Relaxed structures: SrSn2Te3

Films of SrSn2Te3 with (110) faces were cut to different thicknesses. Each has the bulk's composition, and bare surfaces. Indices refer to the conventional cell of the ordered crystal (Pmc21). The in-plane lattice was held at the bulk's, and all atoms relaxed.

SrSn2Te3 (Pmc21), relaxed in PBEsol:
{"group": "Pmc2_1", "cell": {"a": 4.286, "b": 11.661, "c": 7.793}, "sites": [["Sn", "2a", 0, 0.1763, 0.5428], ["Sn", "2b", 0.5, 0.4922, 0.5166], ["Sr", "2a", 0, 0.1281, 0.9988], ["Te", "2a", 0, 0.3727, 0.3076], ["Te", "2b", 0.5, 0.0573, 0.3065], ["Te", "2b", 0.5, 0.2933, 0.7884]]}

The (110) surface of SrSn2Te3 (Pmc21), 4.0 Å film, relaxed in HSE06:
12
Lattice="7.971 0 0 0 12.6102 0 0 0 16.5618" pbc="T T F"
Te 6.118 10.821 6.947
Te 3.414 1.376 7.025
Te 5.457 6.734 7.39
Sn 2.475 6.767 7.435
Sn 1.104 3.166 7.535
Sr 1.047 11.813 7.913
Sr 5.033 3.799 8.649
Sn 5.089 12.446 9.027
Sn 6.461 8.845 9.127
Te 1.471 8.878 9.172
Te 7.4 1.625 9.537
Te 2.132 4.791 9.615

The (110) surface of SrSn2Te3 (Pmc21), 4.0 Å film, relaxed in PBEsol:
12
Lattice="7.7929 0 0 0 12.4241 0 0 0 16.5618" pbc="T T F"
Te 6.031 10.708 6.725
Te 3.341 1.458 6.966
Te 5.313 6.623 7.379
Sn 2.36 6.543 7.56
Sn 1.061 3.199 7.668
Sr 1.07 11.656 7.858
Sr 4.967 3.725 8.704
Sn 4.957 12.183 8.894
Sn 6.257 8.839 9.002
Te 1.417 8.758 9.183
Te 7.238 1.499 9.595
Te 2.135 4.673 9.837

The (110) surface of SrSn2Te3 (Pmc21), 4.0 Å film, relaxed in r2SCAN:
12
Lattice="7.9791 0 0 0 12.661 0 0 0 16.5618" pbc="T T F"
Te 3.4 1.399 7.007
Te 6.09 10.844 6.974
Te 5.524 6.733 7.422
Sn 2.529 6.81 7.411
Sn 1.061 3.17 7.532
Sr 1.031 11.875 7.896
Sr 5.021 3.8 8.666
Sn 5.05 12.505 9.03
Te 1.534 8.942 9.14
Sn 6.518 8.865 9.151
Te 7.39 1.615 9.555
Te 2.101 4.831 9.587

The (110) surface of SrSn2Te3 (Pmc21), 8.0 Å film, relaxed in HSE06:
24
Lattice="7.971 0 0 0 12.6102 0 0 0 20.5848" pbc="T T F"
Te 6.047 6.443 6.186
Sr 4.453 3.647 7.033
Te 2.334 1.114 7.099
Sn 0.457 3.362 7.076
Te 6.075 10.414 7.705
Sn 7.882 7.875 7.957
Sn 4.448 7.964 8.112
Te 2.1 5.295 8.569
Te 6.531 2.632 9.252
Sr 0.255 12.441 9.312
Sn 4.261 12.33 9.481
Te 2.357 10.001 10.184
Te 6.342 7.112 10.401
Sn 0.276 4.783 11.104
Te 2.546 1.871 11.333
Sr 4.241 4.672 11.273
Te 6.086 11.818 12.016
Sn 0.462 9.149 12.473
Sn 3.896 9.238 12.628
Te 2.089 6.699 12.88
Sn 4.443 1.141 13.509
Te 6.32 3.389 13.486
Sr 0.468 0.856 13.551
Te 2.061 10.67 14.399

The (110) surface of SrSn2Te3 (Pmc21), 8.0 Å film, relaxed in PBEsol:
24
Lattice="7.7929 0 0 0 12.4241 0 0 0 20.5848" pbc="T T F"
Te 6.089 6.229 6.322
Sr 4.314 3.584 7.035
Te 2.261 1.061 7.119
Sn 0.349 3.375 7.148
Te 5.93 10.287 7.691
Sn 0.046 7.805 8.095
Sn 4.364 7.792 8.147
Te 2.052 5.27 8.596
Te 6.28 2.563 9.324
Sr 0.231 12.237 9.345
Sn 4.139 12.222 9.363
Te 2.3 9.764 10.1
Te 6.197 7.097 10.484
Sn 0.242 4.638 11.222
Sr 4.127 4.624 11.24
Te 2.383 1.874 11.261
Te 5.948 11.591 11.989
Sn 0.468 9.069 12.438
Sn 3.942 9.055 12.49
Te 2.034 6.574 12.894
Sn 4.245 1.062 13.437
Sr 0.417 0.853 13.55
Te 6.157 3.375 13.466
Te 2.192 10.631 14.263

The (110) surface of SrSn2Te3 (Pmc21), 8.0 Å film, relaxed in r2SCAN:
24
Lattice="7.9791 0 0 0 12.661 0 0 0 20.5848" pbc="T T F"
Te 6.05 6.472 6.17
Sr 4.458 3.651 6.987
Te 2.34 1.091 7.099
Sn 0.457 3.341 7.056
Te 6.092 10.465 7.72
Sn 7.898 7.886 7.945
Sn 4.458 8.006 8.1
Te 2.098 5.298 8.538
Te 6.52 2.64 9.232
Sr 0.254 12.501 9.342
Sn 4.267 12.367 9.483
Te 2.356 10.043 10.194
Te 6.346 7.14 10.391
Sn 0.278 4.815 11.102
Sr 4.244 4.681 11.243
Te 2.531 1.881 11.353
Te 6.087 11.884 12.046
Sn 0.469 9.176 12.485
Sn 3.909 9.296 12.64
Te 2.102 6.717 12.865
Sn 4.447 1.18 13.529
Te 6.329 3.43 13.486
Sr 0.469 0.87 13.598
Te 2.06 10.71 14.415

The (110) surface of SrSn2Te3 (Pmc21), 12.1 Å film, relaxed in HSE06:
36
Lattice="7.971 0 0 0 12.6102 0 0 0 24.6078" pbc="T T F"
Te 5.995 7.051 6.093
Te 2.304 1.734 6.769
Sr 4.418 4.214 6.779
Sn 0.457 3.93 6.855
Te 6.045 11.055 7.432
Sn 4.211 8.706 7.85
Sn 7.701 8.485 7.914
Te 2.08 5.781 8.531
Te 6.477 2.976 8.919
Sr 0.467 0.347 9.118
Sn 4.443 0.067 9.37
Te 2.479 10.528 10.112
Te 5.864 7.792 10.181
Sn 0.493 4.738 10.926
Sr 4.429 4.832 10.919
Te 2.192 2.387 11.227
Te 6.285 11.998 11.772
Sn 4.462 9.594 12.178
Sn 0.476 9.02 12.43
Te 2.3 6.616 12.836
Te 6.178 3.617 13.381
Sr 0.444 1.172 13.688
Sn 4.478 1.266 13.682
Te 1.879 10.822 14.427
Te 6.464 8.086 14.495
Sn 0.458 5.937 15.238
Sr 4.452 5.657 15.49
Te 2.491 3.028 15.689
Te 6.066 0.223 16.077
Sn 3.715 10.129 16.694
Sn 0.225 9.908 16.758
Te 2.059 7.559 17.176
Sr 0.432 1.79 17.828
Sn 4.442 2.074 17.753
Te 6.29 4.27 17.839
Te 2.01 11.563 18.514

The (110) surface of SrSn2Te3 (Pmc21), 12.1 Å film, relaxed in PBEsol:
36
Lattice="7.7929 0 0 0 12.4241 0 0 0 24.6078" pbc="T T F"
Te 6.072 6.641 6.258
Sr 4.296 3.988 6.854
Te 2.292 1.449 7.01
Sn 0.393 3.726 7.004
Te 5.913 10.742 7.465
Sn 7.78 8.248 8.001
Sn 4.275 8.326 7.992
Te 2.027 5.641 8.53
Te 6.259 2.833 9.096
Sn 4.177 0.032 9.296
Sr 0.295 0.143 9.261
Te 2.327 10.129 10.007
Te 6.033 7.535 10.338
Sn 0.389 4.628 11.032
Sr 4.251 4.788 10.956
Te 2.206 2.219 11.226
Te 6.082 11.706 11.872
Sn 0.257 9.139 12.34
Sn 4.153 9.2 12.267
Te 2.186 6.633 12.736
Te 6.102 3.697 13.382
Sn 4.286 1.287 13.576
Sr 0.355 1.127 13.652
Te 2.137 10.804 14.27
Te 6.223 8.21 14.601
Sr 4.191 5.772 15.347
Sn 0.28 5.883 15.312
Te 2.363 3.082 15.512
Te 5.923 0.274 16.077
Sn 0.379 10.013 16.616
Sn 3.883 10.092 16.607
Te 2.016 7.598 17.143
Sn 4.29 2.19 17.603
Te 6.188 4.467 17.598
Sr 0.4 1.927 17.754
Te 2.176 11.698 18.35

The (110) surface of SrSn2Te3 (Pmc21), 12.1 Å film, relaxed in r2SCAN:
36
Lattice="7.9791 0 0 0 12.661 0 0 0 24.6078" pbc="T T F"
Te 5.997 7.085 6.081
Te 2.309 1.729 6.748
Sr 4.412 4.237 6.735
Sn 0.461 3.939 6.827
Te 6.061 11.117 7.414
Sn 4.208 8.771 7.823
Sn 7.707 8.522 7.902
Te 2.08 5.8 8.518
Te 6.472 2.999 8.883
Sr 0.468 0.365 9.111
Sn 4.449 0.072 9.353
Te 2.479 10.591 10.115
Te 5.847 7.84 10.163
Sn 0.493 4.766 10.925
Sr 4.445 4.85 10.901
Te 2.185 2.41 11.229
Te 6.302 12.075 11.765
Sn 4.497 9.669 12.162
Sn 0.507 9.02 12.446
Te 2.312 6.614 12.843
Te 6.175 3.618 13.379
Sr 0.456 1.178 13.707
Sn 4.483 1.262 13.683
Te 1.858 10.849 14.445
Te 6.469 8.098 14.493
Sn 0.459 5.956 15.255
Sr 4.457 5.664 15.497
Te 2.482 3.029 15.725
Te 6.07 0.228 16.09
Sn 3.718 10.167 16.706
Sn 0.219 9.918 16.785
Te 2.072 7.572 17.194
Sn 4.451 2.089 17.781
Sr 0.422 1.791 17.873
Te 6.298 4.299 17.86
Te 2.008 11.604 18.527
